Computed properties of K2PbSn2Se4 (C2/m)

The starting structure is a calculated one from the Alexandria database (agm004559114).

How was it computed?
HSE06: hybrid DFT (VASP), gave the structure
G0W0@PBEsol: many-body GW (VASP), at the HSE06 geometry
r2SCAN: meta-GGA DFT (VASP), relaxed for itself

Computing times, on virtual CPUs of a shared AMD EPYC server
Method | k-points | One run
HSE06 (VASP) | 3×2×3 | not given
r2SCAN (VASP) | 6×3×6 | not given
r2SCAN+D3(BJ) (GPAW) | 6×3×6 | 30 min on 8 CPUs
mBEEF (VASP) | 6×3×6 | not given
B3PW91 (VASP) | 3×2×3 | not given
G0W0@PBEsol (VASP) | 4×2×4 | not given
QSGW (VASP) | 2×1×2 | not given
One run is the wall time to compute the 9-atom cell from scratch, at fixed geometry with those k-points, plus any analysis of its bands, orbitals and charges, which differs between methods. Semilocal runs correct the energies, forces and stresses of HSE06 (VASP) for a coarse k-mesh, and a single run's time leaves them out.

The G0W0@PBEsol k-mesh misses a band edge, which was reached by a step of 0.40 eV along the r2SCAN bands. Spin-orbit coupling is left out of the properties listed below, though the crystal holds Pb. The HSE06 k-mesh is coarse, which can put its gap about 0.1 eV off.

Where are the atoms?
data_K2PbSn2Se4
_symmetry_space_group_name_H-M 'C2/m'
_symmetry_Int_Tables_number 12
_cell_length_a 17.812
_cell_length_b 4.202
_cell_length_c 8.635
_cell_angle_alpha 90
_cell_angle_beta 118.25
_cell_angle_gamma 90
loop_
_atom_site_label
_atom_site_fract_x
_atom_site_fract_y
_atom_site_fract_z
K1 0.1141 0 0.5357
Se1 0.1906 0 0.2576
Se2 0.457 0 0.2145
Sn1 0.698 0 0.0553
Pb1 0 0 0

What does the calculation predict?
Band gap (eV): HSE06 gives 1.08, G0W0@PBEsol gives 1.18, r2SCAN gives 0.90
Formation energy (eV/atom): HSE06 gives −0.767, r2SCAN gives −0.831
Volume per atom (Å³): HSE06 gives 31.63, r2SCAN gives 31.24
Harmonic-mean electron mass (m_e): r2SCAN gives 0.290

In HSE06 the gap is indirect. QSGW tends to overestimate gaps. The self-consistent QSGW in the program VASP gives a band gap of 1.58 eV. The hybrid B3PW91 in the program VASP disagrees on the band gap, giving 1.54 eV. Local-orbital PBEsol in the program PySCF disagrees on the band gap, giving 0.57 eV.

What is known of its stability?
At 0 K, the machine-learned potential MACE-MPA-0 finds no imaginary vibration in a supercell of 72 atoms.